Crystal record: MnCo2 (Fd-3m)

This crystal was derived from NbCo2 (Fd-3m) by replacing Nb by Mn.

Our DFT code relaxed the cell in PBEsol, with our DFT code's soft PAW datasets, plane waves to 420 eV, Gaussian smearing of 0.1 eV. A copy was also relaxed with the machine-learned potential PET-OMat-S and LDA (VASP).

Computing times, on virtual CPUs of a shared Intel Xeon (Granite Rapids) server
Method | k-points | One run
PBEsol (our DFT code) | 10×10×10 | 76 s on 1 CPU
LDA (VASP) | 10×10×10 | not given
PET-OMat-S | n/a | under 1 s on 1 CPU
One run is the wall time to compute the 6-atom cell from scratch, at fixed geometry with those k-points, plus any analysis of its bands, orbitals and charges, which differs between methods.

The formation energy's elemental references include antiferromagnetic fcc Mn. The density of states is a broadened average over interpolated bands, and can be 20% or more from the value at the Fermi level itself. The spins were started parallel, and another order may lie lower.

The crystal is cubic (Fd-3m). Its primitive cell in extended XYZ format, in Å:
6
Lattice="0 3.2674 3.2674 3.2674 0 3.2674 3.2674 3.2674 0" pbc="T T T"
Co 4.084 4.084 4.084
Co 4.084 2.451 2.451
Co 2.451 4.084 2.451
Co 2.451 2.451 4.084
Mn 0 0 0
Mn 1.634 1.634 1.634

At 0 K, PBEsol finds no imaginary vibration at the zone centre. In PBEsol it is unstable against its elements.

Formation energy (eV/atom): PBEsol gives 0.141, PET-OMat-S gives 0.042, LDA gives 0.247
Spin moment per atom (μB): PBEsol gives 2.22, LDA gives 1.90
Volume per atom (Å³): PBEsol gives 11.63, PET-OMat-S gives 12.29, LDA gives 10.97
Bulk modulus (GPa): PBEsol gives 184, PET-OMat-S gives 157
Density of states at E_F (states/eV per atom): PBEsol gives 1.10, LDA gives 1.60
Shear modulus (GPa): PBEsol gives 71, PET-OMat-S gives 51
Debye temperature from elasticity (K): PBEsol gives 433, PET-OMat-S gives 373

It has no band gap in PBEsol, and the states at the Fermi level are mainly Co d. Local-orbital PBEsol in the program CP2K has no result, as it didn't converge within the allowed steps.